Crystal record: Nb5Ru6Pt (Immm)

The starting structure is a calculated one from the Alexandria database (agm006068650).

r2SCAN: meta-GGA DFT (our DFT code), gave the structure
HSE06: hybrid DFT (our DFT code), at the r2SCAN geometry
PBEsol: plane-wave DFT (our DFT code), relaxed for itself
SevenNet-0: machine-learned potential, relaxed for itself

Computing times, on virtual CPUs of a shared AMD EPYC server
Method | k-points | One run
r2SCAN (our DFT code) | 8×8×8 | 78 s on 2 CPUs
r2SCAN (VASP) | 8×8×8 | not given
PBEsol (our DFT code) | 8×8×8 | 95 s on 1 CPU
OFR2 (VASP) | 8×8×8 | not given
r2SCAN (our DFT code, second run) | 8×8×8 | 95 s on 1 CPU
HISS (our DFT code) | 8×8×8 | 68 s on 16 CPUs
HSE06 (our DFT code) | 8×8×8 | 64 s on 16 CPUs
SevenNet-0 | n/a | under 1 s on 1 CPU
One run is the wall time to compute the 12-atom cell from scratch, at fixed geometry with those k-points, plus any analysis of its bands, orbitals and charges, which differs between methods.

HSE06 tends to make a metal's bands too wide and its moments too large, so a GGA is often nearer to measurement. The density of states is a broadened average over interpolated bands, and can be 20% or more from the value at the Fermi level itself.

Property | r2SCAN | HSE06 | PBEsol | SevenNet-0
Formation energy (eV/atom) | −0.316 | n/a | −0.250 | −0.258
Volume per atom (Å³) | 15.58 | n/a | 15.29 | 15.93
Bulk modulus (GPa) | n/a | n/a | 261 | 217
Density of states within 0.4 eV of E_F (states/eV per atom) | 0.68 | 0.44 | 0.76 | n/a
Shear modulus (GPa) | n/a | n/a | 84 | 27
Debye temperature from elasticity (K) | n/a | n/a | 365 | 211

It has no band gap in r2SCAN, and the states at the Fermi level are mainly Nb d and Ru d. It has none in HISS or HSE06 either.

At 0 K, SevenNet-0 finds it unstable, with imaginary vibration in a supercell of 48 atoms (down to 41i cm⁻¹).

data_Nb5Ru6Pt
_symmetry_space_group_name_H-M 'Immm'
_symmetry_Int_Tables_number 71
_cell_length_a 4.293
_cell_length_b 6.82
_cell_length_c 12.775
_cell_angle_alpha 90
_cell_angle_beta 90
_cell_angle_gamma 90
loop_
_atom_site_label
_atom_site_fract_x
_atom_site_fract_y
_atom_site_fract_z
Nb1 0 0 0
Nb2 0 0 0.3584
Nb3 0.5 0 0.1814
Ru1 0.5 0.2181 0
Ru2 0 0.2296 0.1697
Pt1 0 0.5 0